Relaxed structures: LiTaO3

In LiTaO3, a fraction x of the Li atoms was replaced by Na. Every composition used one cell of 20 atoms with 4 of these sites, and the atoms and the lattice relaxed.

NaLi3Ta4O12 (R32), unstable to distortion according to a learned potential, relaxed in PBEsol (VASP):
{"group": "R32", "cell": {"a": 5.265, "c": 27.312}, "sites": [["Li", "3b", 0, 0, 0.5], ["Li", "6c", 0, 0, 0.2662], ["Na", "3a", 0, 0, 0], ["O", "9d", 0, 0.4248, 0], ["O", "9e", 0, 0.3805, 0.5], ["O", "18f", 0.0048, 0.6181, 0.7502], ["Ta", "6c", 0, 0, 0.1265], ["Ta", "6c", 0, 0, 0.3777]]}

NaLiTa2O6 (R32), relaxed in r2SCAN (VASP):
{"group": "R32", "cell": {"a": 5.353, "c": 13.631}, "sites": [["Li", "3b", 0, 0, 0.5], ["Na", "3a", 0, 0, 0], ["O", "9d", 0, 0.5793, 0], ["O", "9e", 0, 0.3915, 0.5], ["Ta", "6c", 0, 0, 0.2492]]}

Na3LiTa4O12 (R32), relaxed in PBEsol (VASP):
{"group": "R32", "cell": {"a": 5.433, "c": 27.216}, "sites": [["Li", "3a", 0, 0, 0], ["Na", "3b", 0, 0, 0.5], ["Na", "6c", 0, 0, 0.2477], ["O", "9d", 0, 0.4, 0], ["O", "9e", 0, 0.432, 0.5], ["O", "18f", 0.0022, 0.572, 0.2503], ["Ta", "6c", 0, 0, 0.1244], ["Ta", "6c", 0, 0, 0.374]]}

NaTaO3 (R-3c), relaxed in r2SCAN (VASP):
{"group": "R-3c", "cell": {"a": 5.492, "c": 13.59}, "sites": [["Na", "6a", 0, 0, 0.25], ["O", "18e", 0, 0.4333, 0.25], ["Ta", "6b", 0, 0, 0]]}

NaTaO3 (R-3c), relaxed in PBEsol (VASP):
{"group": "R-3c", "cell": {"a": 5.501, "c": 13.606}, "sites": [["Na", "6a", 0, 0, 0.25], ["O", "18e", 0, 0.4373, 0.25], ["Ta", "6b", 0, 0, 0]]}
